Relaxed structures: Ca2PtAu

Films of Ca2PtAu were cut with (010), (100) or (110) faces. Each has the bulk's composition, and bare surfaces. Indices refer to the conventional cell of the ordered crystal (P21/m). The in-plane lattice was held at the bulk's, and all atoms relaxed.

Ca2PtAu (P21/m), relaxed in r2SCAN+SOC:
{"group": "P2_1/m", "cell": {"a": 5.783, "b": 4.414, "c": 7.98, "beta": 110.5}, "sites": [["Au", "2e", 0.3379, 0.25, 0.2116], ["Ca", "2e", 0.2108, 0.75, 0.4335], ["Ca", "2e", 0.2249, 0.75, 0.9247], ["Pt", "2e", 0.3501, 0.25, 0.7114]]}

The (100) surface of Ca2PtAu (P21/m), 10.8 Å film, relaxed in r2SCAN:
16
Lattice="4.4316 0 0 0 7.9366 0 0 0 21.4971" pbc="T T F"
Ca 3.324 3.041 6.577
Ca 3.324 6.835 6.562
Au 1.108 0.984 7.092
Pt 1.108 4.934 7.297
Pt 3.324 0.981 8.816
Au 3.324 4.921 8.979
Ca 1.108 6.99 9.504
Ca 1.108 2.881 9.609
Ca 3.324 1.014 11.889
Ca 3.324 4.842 11.994
Au 1.108 6.911 12.518
Pt 1.108 2.915 12.681
Pt 3.324 6.898 14.2
Au 3.324 2.911 14.405
Ca 1.108 0.855 14.921
Ca 1.108 4.996 14.935

The (100) surface of Ca2PtAu (P21/m), 10.8 Å film, relaxed in PBEsol:
16
Lattice="4.4177 0 0 0 7.819 0 0 0 21.4971" pbc="T T F"
Ca 3.313 2.992 6.609
Ca 3.313 6.741 6.603
Au 1.104 0.973 7.14
Pt 1.104 4.858 7.33
Pt 3.313 0.968 8.824
Au 3.313 4.847 8.982
Ca 1.104 6.882 9.519
Ca 1.104 2.843 9.622
Ca 3.313 0.994 11.875
Ca 3.313 4.774 11.978
Au 1.104 6.809 12.515
Pt 1.104 2.869 12.673
Pt 3.313 6.799 14.167
Au 3.313 2.864 14.358
Ca 1.104 0.846 14.888
Ca 1.104 4.916 14.894

The (110) surface of Ca2PtAu (P21/m), 10.2 Å film, relaxed in r2SCAN:
24
Lattice="7.9366 -0.0015 0 -2.022 7.0114 0 0 0 22.6555" pbc="T T F"
Au 4.927 6.241 6.433
Pt 0.977 6.182 6.713
Ca 4.902 1.043 7.827
Ca 1.087 1.065 7.808
Ca -1.01 4.624 8.023
Ca 2.965 4.546 8.059
Pt 4.932 6.406 9.286
Au 1.002 6.349 9.481
Pt 2.99 2.135 9.874
Au 6.945 2.161 9.864
Ca 4.898 4.046 11.143
Ca 1.07 3.97 11.242
Ca 0.949 0.311 11.414
Ca 5.058 0.233 11.512
Au 3.011 2.118 12.792
Pt 6.966 2.144 12.782
Au -1.004 4.943 13.174
Pt 3.003 4.884 13.37
Ca 1.008 6.668 14.632
Ca 4.969 6.745 14.596
Ca 0.933 3.216 14.848
Ca 5.054 3.236 14.829
Pt -0.98 5.11 15.942
Au 3.007 5.049 16.223

The (110) surface of Ca2PtAu (P21/m), 10.2 Å film, relaxed in PBEsol:
24
Lattice="7.819 0 0 -1.9907 6.962 0 0 0 22.6555" pbc="T T F"
Au 4.848 6.158 6.472
Pt 0.97 6.11 6.741
Ca 1.067 1.038 7.824
Ca 4.834 1.021 7.835
Ca -0.992 4.561 8.049
Ca 2.923 4.481 8.089
Pt 4.86 6.357 9.287
Au 0.988 6.298 9.479
Pt 2.954 2.095 9.896
Au 6.837 2.125 9.884
Ca 1.052 3.945 11.244
Ca 4.831 4.025 11.15
Ca 0.939 0.306 11.412
Ca 4.978 0.226 11.505
Au 2.973 2.126 12.771
Pt 6.856 2.156 12.759
Au -0.988 4.915 13.176
Pt 2.959 4.856 13.369
Ca 0.992 6.652 14.606
Ca 4.896 6.732 14.567
Ca 0.924 3.213 14.832
Ca 4.976 3.23 14.82
Pt -0.97 5.103 15.915
Au 2.971 5.055 16.183

The (110) surface of Ca2PtAu (P21/m), 10.2 Å film, relaxed in r2SCAN+SOC:
24
Lattice="7.9792 0.0053 0 -2.0268 6.9866 0 0 0 22.6555" pbc="T T F"
Au 4.962 6.202 6.482
Pt 0.991 6.147 6.741
Ca 1.091 1.068 7.818
Ca 4.933 1.051 7.833
Ca 2.989 4.52 8.087
Ca -1.006 4.59 8.055
Pt 4.967 6.398 9.275
Au 1.011 6.337 9.465
Pt 3.012 2.113 9.897
Au 6.984 2.139 9.883
Ca 1.072 3.965 11.242
Ca 4.936 4.04 11.153
Ca 0.962 0.303 11.414
Ca 5.078 0.234 11.503
Au 3.029 2.134 12.773
Pt 7.001 2.16 12.759
Au -1.003 4.918 13.191
Pt 3.019 4.862 13.38
Ca 1.014 6.665 14.601
Ca 4.998 6.74 14.568
Ca 0.943 3.2 14.838
Ca 5.08 3.223 14.822
Pt -0.983 5.108 15.914
Au 3.025 5.058 16.174
